Relaxed structures: ScMnF5

One point defect at a time was put into ScMnF5: F vacancy (site 1 of 3); F interstitial; Cu interstitial. The perfect cell has 28 atoms. Its lattice was held, and the atoms relaxed.

ScMnF5 (C2/c), spin-polarized, relaxed in r2SCAN:
{"group": "C2/c", "cell": {"a": 8.844, "b": 6.44, "c": 7.736, "beta": 116.23}, "sites": [["F", "4e", 0, 0.1072, 0.75], ["F", "8f", 0.0257, 0.3022, 0.4571], ["F", "8f", 0.2478, 0.0447, 0.1361], ["Mn", "4e", 0, 0.4713, 0.75], ["Sc", "4a", 0, 0, 0]]}

ScMnF5 (C2/c), spin-polarized, relaxed in r2SCAN+rVV10:
{"group": "C2/c", "cell": {"a": 8.798, "b": 6.4, "c": 7.701, "beta": 116.15}, "sites": [["F", "4e", 0, 0.108, 0.25], ["F", "8f", 0.0297, 0.303, 0.9586], ["F", "8f", 0.2476, 0.0498, 0.6378], ["Mn", "4e", 0, 0.47, 0.25], ["Sc", "4a", 0, 0, 0]]}

A neutral F vacancy (site 1 of 3) in ScMnF5 (C2/c), 28-atom cell, spin-polarized, relaxed in r2SCAN:
27
Lattice="0 -6.4398 0 -1.0088 3.2199 -6.9379 8.844 0 -0.0082" pbc="T T T"
Sc 3.415 0.02 -6.923
F 7.583 -1.27 -6.848
F 3.025 1.926 -6.472
F 5.206 0.273 -6.089
F 0.728 -2.939 -6.042
Mn 7.06 0.185 -5.351
F 6.952 -3.885 -5.259
F 2.589 -0.665 -5.158
Mn 2.481 -3.035 -5.066
F -0.03 0.281 -4.367
F 4.336 -2.947 -4.329
F 6.517 -1.294 -3.946
F 1.959 -4.49 -3.569
Sc 6.127 -3.2 -3.494
Sc 1.673 -0.03 -3.391
F 1.353 -1.994 -3.196
F 5.727 1.301 -3.172
F 7.861 -3.483 -2.556
F 3.374 -0.255 -2.399
Mn 0.853 -3.541 -1.735
F 5.275 -2.451 -1.74
Mn 5.275 -0.137 -1.74
F 7.176 -0.255 -1.08
F 2.689 -3.483 -0.923
F 4.824 -5.138 -0.307
F 0.354 -1.994 -0.275
Sc 0.034 -0.03 -0.08

A neutral F vacancy (site 1 of 3) in ScMnF5 (C2/c), 28-atom cell, spin-polarized, relaxed in PBEsol:
27
Lattice="0 -6.4457 0 -0.9812 3.2228 -6.9346 8.8113 0 -0.0387" pbc="T T T"
F 7.578 -1.292 -6.856
Sc 3.428 0.033 -6.946
F 3.039 1.926 -6.47
F 0.763 -2.956 -6.06
F 5.221 0.282 -6.11
Mn 7.06 0.15 -5.391
F 6.939 -3.862 -5.271
F 2.604 -0.639 -5.179
Mn 2.483 -3.073 -5.059
F -0.032 0.267 -4.351
F 4.321 -2.941 -4.34
F 6.504 -1.297 -3.98
F 1.964 -4.515 -3.595
Sc 6.114 -3.189 -3.504
Sc 1.692 -0.049 -3.425
F 1.374 -1.999 -3.208
F 5.696 1.331 -3.175
F 7.851 -3.487 -2.577
F 3.37 -0.241 -2.397
F 5.262 -2.44 -1.758
Mn 5.262 -0.094 -1.758
Mn 0.856 -3.595 -1.738
F 7.153 -0.241 -1.119
F 2.672 -3.487 -0.938
F 4.828 -5.115 -0.341
F 0.339 -1.999 -0.269
Sc 0.02 -0.049 -0.052

A neutral F vacancy (site 1 of 3) in ScMnF5 (C2/c), 28-atom cell, spin-polarized, relaxed in r2SCAN+rVV10:
27
Lattice="0 -6.4002 0 -1.0074 3.2001 -6.9127 8.7979 0 -0.0033" pbc="T T T"
Sc 3.392 0.015 -6.892
F 7.504 -1.256 -6.814
F 2.983 1.921 -6.467
F 0.716 -2.88 -6.017
F 5.168 0.302 -6.048
Mn 7.018 0.194 -5.317
F 6.914 -3.862 -5.245
Mn 2.468 -3.006 -5.056
F 2.572 -0.662 -5.128
F -0.028 0.32 -4.353
F 4.318 -2.898 -4.325
F 6.503 -1.279 -3.906
F 1.982 -4.456 -3.559
Sc 6.094 -3.185 -3.481
Sc 1.657 -0.025 -3.367
F 1.31 -1.983 -3.18
F 5.669 1.282 -3.174
F 7.815 -3.498 -2.536
F 3.345 -0.279 -2.366
Mn 0.848 -3.536 -1.729
F 5.247 -2.446 -1.73
Mn 5.247 -0.149 -1.73
F 7.149 -0.279 -1.095
F 2.679 -3.498 -0.925
F 4.825 -5.118 -0.286
F 0.386 -1.983 -0.278
Sc 0.038 -0.025 -0.09

A neutral F interstitial in ScMnF5 (C2/c), 28-atom cell, spin-polarized, relaxed in r2SCAN:
29
Lattice="0 -6.4398 0 -1.0088 3.2199 -6.9379 8.844 0 -0.0082" pbc="T T T"
Sc 7.816 -3.206 -6.884
F 7.836 -1.154 -6.81
F 5.331 0.167 -6.285
F 3.16 -1.661 -6.166
F 0.731 -3.245 -5.943
Mn 7.019 -0.024 -5.274
F 2.607 0.666 -5.288
F 7.026 2.184 -5.285
Mn 2.571 -3.347 -5.189
F 6.629 -1.912 -4.483
F -0.031 0.114 -4.454
F 4.33 -3.575 -4.281
F 1.744 -4.288 -3.463
Sc 1.743 0.096 -3.534
F 6.165 0.689 -3.493
Sc 6.132 -3.565 -3.438
F 1.606 -1.859 -3.419
F 3.552 -0.039 -2.672
F 7.935 -3.628 -2.583
F 5.492 -2.131 -2.042
Mn 0.908 -3.32 -1.834
Mn 5.286 -0.077 -1.741
F 0.89 0.508 -1.726
F 5.205 -4.438 -1.632
F 2.719 -3.209 -1.029
F 6.99 0.058 -0.756
F 0.248 -1.837 -0.646
Sc 4.52 -3.114 -0.167
F 4.387 -0.999 -0.107

A neutral F interstitial in ScMnF5 (C2/c), 28-atom cell, spin-polarized, relaxed in PBEsol:
29
Lattice="0 -6.4457 0 -0.9812 3.2228 -6.9346 8.8113 0 -0.0387" pbc="T T T"
Sc -0.974 3.2 -6.91
F 7.746 -1.241 -6.717
F 5.325 0.174 -6.276
F 3.175 -1.669 -6.167
F 0.795 -3.272 -5.992
Mn 2.619 -3.381 -5.264
Mn 6.992 -0.041 -5.266
F 2.602 0.658 -5.317
F 7.015 2.287 -5.308
F -0.027 0.166 -4.464
F 4.326 -3.566 -4.297
F 6.56 -1.83 -4.319
Sc 1.744 0.134 -3.553
F 1.759 -4.25 -3.51
F 6.158 0.742 -3.545
Sc 6.119 -3.557 -3.437
F 1.538 -1.804 -3.38
F 3.553 -0.043 -2.723
F 7.928 -3.617 -2.587
F 5.418 -2.182 -2.006
Mn 0.941 -3.253 -1.915
Mn 5.287 -0.112 -1.801
F 0.915 0.532 -1.739
F 5.217 -4.486 -1.624
F 2.714 -3.246 -1.063
F 7.017 -0.036 -0.877
F 0.293 -1.895 -0.627
Sc 4.506 -3.139 -0.189
F 4.377 -1.016 -0.127

A neutral F interstitial in ScMnF5 (C2/c), 28-atom cell, spin-polarized, relaxed in r2SCAN+rVV10:
29
Lattice="0 -6.4002 0 -1.0074 3.2001 -6.9127 8.7979 0 -0.0033" pbc="T T T"
Sc 7.743 -3.163 -6.812
F -0.921 -1.111 -6.811
F 5.306 0.105 -6.276
F 3.082 -1.652 -6.18
F 0.695 -3.286 -5.88
Mn 6.997 -0.031 -5.267
F 6.945 2.108 -5.27
F 2.614 0.672 -5.241
Mn 2.534 -3.313 -5.132
F 6.696 -1.966 -4.577
F -0.028 0.144 -4.431
F 4.319 -3.504 -4.28
F 1.584 -1.872 -3.471
Sc 1.732 0.086 -3.5
F 6.121 0.652 -3.461
F 1.78 -4.272 -3.382
Sc 6.108 -3.557 -3.434
F 7.905 -3.662 -2.588
F 3.533 -0.099 -2.645
F 5.554 -2.087 -2.06
Mn 0.886 -3.296 -1.795
F 5.111 -4.38 -1.668
Mn 5.254 -0.06 -1.708
F 0.881 0.465 -1.695
F 2.689 -3.082 -1.012
F 0.147 -1.805 -0.663
F 6.918 0.172 -0.686
Sc 4.489 -3.085 -0.159
F 4.391 -0.986 -0.092

A neutral Cu interstitial in ScMnF5 (C2/c), 28-atom cell, spin-polarized, relaxed in r2SCAN:
29
Lattice="0 -6.4398 0 -1.0088 3.2199 -6.9379 8.844 0 -0.0082" pbc="T T T"
F 3.066 -1.87 -6.773
F -0.896 -0.808 -6.791
Sc 7.696 -2.872 -6.742
F 3.347 2.111 -6.612
F 5.259 0.102 -6.355
F 0.578 -3.196 -5.865
F 6.871 2.136 -5.41
Mn 2.448 -3.016 -5.096
F 2.607 -0.015 -5.078
Mn 6.938 0.04 -5.139
F 6.904 -2.017 -4.821
F 4.332 -2.872 -4.319
F -0.137 0.268 -4.108
Sc 6.035 -3.526 -3.631
F 1.96 -4.328 -3.507
F 5.88 0.881 -3.46
F 1.453 -1.875 -3.382
Sc 1.67 0.121 -3.306
F 7.765 -3.397 -2.565
F 3.403 -0.146 -2.323
F 5.05 -3.868 -1.832
Mn 0.86 -3.262 -1.787
Cu 6.775 -1.691 -1.674
F 0.848 -5.575 -1.576
Mn 5.12 0.174 -1.406
F 2.606 -2.867 -0.887
F -0.124 -1.414 -0.923
F 6.846 -5.8 -0.524
Sc 4.375 -3.093 -0.029

A neutral Cu interstitial in ScMnF5 (C2/c), 28-atom cell, spin-polarized, relaxed in PBEsol:
29
Lattice="0 -6.4457 0 -0.9812 3.2228 -6.9346 8.8113 0 -0.0387" pbc="T T T"
Sc 7.683 -2.873 -6.782
F 3.109 -1.901 -6.802
F -0.915 -0.812 -6.813
F 3.308 2.077 -6.598
F 5.249 0.098 -6.311
F 0.594 -3.13 -5.865
F 6.904 2.142 -5.424
Mn 6.94 0.04 -5.15
Mn 2.456 -3.025 -5.115
F 2.616 -0.077 -5.082
F 6.867 -2.015 -4.872
F 4.316 -2.882 -4.338
F -0.096 0.226 -4.12
Sc 6.021 -3.522 -3.667
F 1.956 -4.348 -3.552
F 5.904 0.913 -3.485
F 1.49 -1.881 -3.334
Sc 1.7 0.114 -3.311
F 7.728 -3.307 -2.58
F 3.464 -0.15 -2.337
F 5.051 -3.832 -1.854
Mn 0.851 -3.25 -1.779
Cu 6.702 -1.65 -1.751
F 0.864 -5.574 -1.59
Mn 5.126 0.144 -1.408
F 2.584 -2.928 -0.874
F -0.128 -1.391 -0.919
F 6.783 -5.807 -0.547
Sc 4.368 -3.118 -0.037

A neutral Cu interstitial in ScMnF5 (C2/c), 28-atom cell, spin-polarized, relaxed in r2SCAN+rVV10:
29
Lattice="0 -6.4002 0 -1.0074 3.2001 -6.9127 8.7979 0 -0.0033" pbc="T T T"
F 2.996 -1.857 -6.778
F -0.857 -0.801 -6.751
Sc 7.656 -2.858 -6.708
F 3.365 2.106 -6.534
F 5.258 0.079 -6.395
F 0.57 -3.24 -5.833
F 6.771 2.128 -5.41
Mn 2.434 -2.974 -5.07
F 2.621 -0.036 -5.054
Mn 6.904 0.043 -5.119
F 6.911 -2.004 -4.776
F 4.317 -2.764 -4.303
F -0.126 0.34 -4.111
Sc 5.987 -3.5 -3.614
F 2.018 -4.294 -3.466
F 5.826 0.859 -3.459
F 1.388 -1.865 -3.393
Sc 1.668 0.123 -3.296
F 7.707 -3.418 -2.53
F 3.382 -0.201 -2.301
F 4.972 -3.87 -1.849
Mn 0.856 -3.245 -1.783
F 0.851 -5.542 -1.568
Cu 6.719 -1.729 -1.598
Mn 5.093 0.164 -1.398
F 2.585 -2.779 -0.881
F -0.127 -1.417 -0.921
F 6.811 -5.741 -0.524
Sc 4.35 -3.064 -0.043
